Relaxed structures: ZnTe

A uniaxial stress strained ZnTe along [1-100]. Positive strain is tensile. The atoms and the rest of the lattice relaxed, so that the only stress is the imposed one.

ZnTe (P6422), -0.8% uniaxial strain along [1-100], relaxed in r2SCAN (VASP):
{"group": "C222", "cell": {"a": 4.303, "b": 7.382, "c": 9.739}, "sites": [["Te", "2c", 0, 0.5, 0.5], ["Te", "4k", 0.25, 0.25, 0.1668], ["Zn", "2b", 0, 0.5, 0], ["Zn", "4k", 0.25, 0.25, 0.6671]]}

ZnTe (P6422), -0.8% uniaxial strain along [1-100], relaxed in PBEsol (Quantum ESPRESSO):
{"group": "C222", "cell": {"a": 4.273, "b": 7.329, "c": 9.59}, "sites": [["Te", "2c", 0, 0.5, 0.5], ["Te", "4k", 0.25, 0.25, 0.1669], ["Zn", "2b", 0, 0.5, 0], ["Zn", "4k", 0.25, 0.25, 0.6672]]}

ZnTe (P6422), -1.6% uniaxial strain along [1-100], relaxed in r2SCAN (VASP):
{"group": "C222", "cell": {"a": 4.311, "b": 7.322, "c": 9.765}, "sites": [["Te", "2c", 0, 0.5, 0.5], ["Te", "4k", 0.25, 0.25, 0.167], ["Zn", "2b", 0, 0.5, 0], ["Zn", "4k", 0.25, 0.25, 0.6676]]}

ZnTe (P6422), -1.6% uniaxial strain along [1-100], relaxed in PBEsol (Quantum ESPRESSO):
{"group": "C222", "cell": {"a": 4.28, "b": 7.27, "c": 9.617}, "sites": [["Te", "2c", 0, 0.5, 0.5], ["Te", "4k", 0.25, 0.25, 0.1671], ["Zn", "2b", 0, 0.5, 0], ["Zn", "4k", 0.25, 0.25, 0.6678]]}

ZnTe (P6422), -2.4% uniaxial strain along [1-100], relaxed in r2SCAN (VASP):
{"group": "C222", "cell": {"a": 4.32, "b": 7.263, "c": 9.787}, "sites": [["Te", "2c", 0, 0.5, 0.5], ["Te", "4k", 0.25, 0.25, 0.1671], ["Zn", "2b", 0, 0.5, 0], ["Zn", "4k", 0.25, 0.25, 0.6682]]}

ZnTe (P6422), -2.4% uniaxial strain along [1-100], relaxed in PBEsol (Quantum ESPRESSO):
{"group": "C222", "cell": {"a": 4.289, "b": 7.211, "c": 9.643}, "sites": [["Te", "2c", 0, 0.5, 0.5], ["Te", "4k", 0.25, 0.25, 0.1674], ["Zn", "2b", 0, 0.5, 0], ["Zn", "4k", 0.25, 0.25, 0.6683]]}

ZnTe (P6422), -2.4% uniaxial strain along [1-100], other dimensions held, relaxed in r2SCAN (VASP):
{"group": "C222", "cell": {"a": 4.296, "b": 7.263, "c": 9.716}, "sites": [["Te", "2c", 0, 0.5, 0.5], ["Te", "4k", 0.25, 0.25, 0.1671], ["Zn", "2b", 0, 0.5, 0], ["Zn", "4k", 0.25, 0.25, 0.6678]]}

ZnTe (P6422), -2.4% uniaxial strain along [1-100], other dimensions held, relaxed in PBEsol (Quantum ESPRESSO):
{"group": "C222", "cell": {"a": 4.265, "b": 7.211, "c": 9.563}, "sites": [["Te", "2c", 0, 0.5, 0.5], ["Te", "4k", 0.25, 0.25, 0.1673], ["Zn", "2b", 0, 0.5, 0], ["Zn", "4k", 0.25, 0.25, 0.668]]}
